Computed properties of YPd6Ga (P4/mmm)

The starting structure is a calculated one from the Alexandria database (agm005757883).

The geometry is from r2SCAN (our DFT code, 500 eV cutoff) under symmetry constraints. Values from PBEsol (our DFT code) follow a separate relaxation.

Computing times, on virtual CPUs of a shared AMD EPYC server
Method | k-points | One run
r2SCAN (our DFT code) | 10×10×5 | 66 s on 1 CPU
PBEsol (our DFT code) | 10×10×5 | 41 s on 1 CPU
r2SCAN-L (VASP) | 10×10×5 | not given
r2SCAN+rVV10 (VASP) | 10×10×5 | not given
HSE06 (our DFT code) | 8×8×4 | 51 s on 6 CPUs
HSE12s (our DFT code) | 8×8×4 | 62 s on 6 CPUs
One run is the wall time to compute the 8-atom cell from scratch, at fixed geometry with those k-points, plus any analysis of its bands, orbitals and charges, which differs between methods.

The resistivity is only the part that phonons cause in a perfect, ordered crystal, by the Boltzmann equation with harmonic phonons and no thermal expansion. In tests, half of 74 compounds measured 1.1 to 2 times r2SCAN's value, or 1.2 to 2.1 times PBEsol's, in part from their defects. A quarter measured more, carbides often several times as much, and a few about a third less than was computed. The mean over directions is the inverse of the mean conductivity, and is near a polycrystal's value.

The crystal is tetragonal (P4/mmm). Its primitive cell in JSON:
{"lattice_angstrom": [[4.0433, 0.0, 0.0], [0.0, 4.0433, 0.0], [0.0, 0.0, 7.8002]], "species": ["Ga", "Y", "Pd", "Pd", "Pd", "Pd", "Pd", "Pd"], "fractional": [[0.0, 0.0, 0.5], [0.0, 0.0, 0.0], [0.5, 0.5, 0.0], [0.5, 0.5, 0.5], [0.0, 0.5, 0.2686], [0.0, 0.5, 0.7314], [0.5, 0.0, 0.2686], [0.5, 0.0, 0.7314]]}

At 0 K, r2SCAN finds no imaginary vibration in a supercell of 144 atoms.

Property | Method and value
Formation energy (eV/atom) | r2SCAN gives −0.680, PBEsol gives −0.669
Volume per atom (Å³) | r2SCAN gives 15.94, PBEsol gives 15.56
Resistivity from phonons at 300 K (mean over directions), in μΩ cm | r2SCAN gives 28.7, PBEsol gives 25.8
Bulk modulus (GPa) | PBEsol gives 163

It has no band gap in r2SCAN, and the states at the Fermi level are mainly Pd d. It has none in HSE06 or HSE12s either.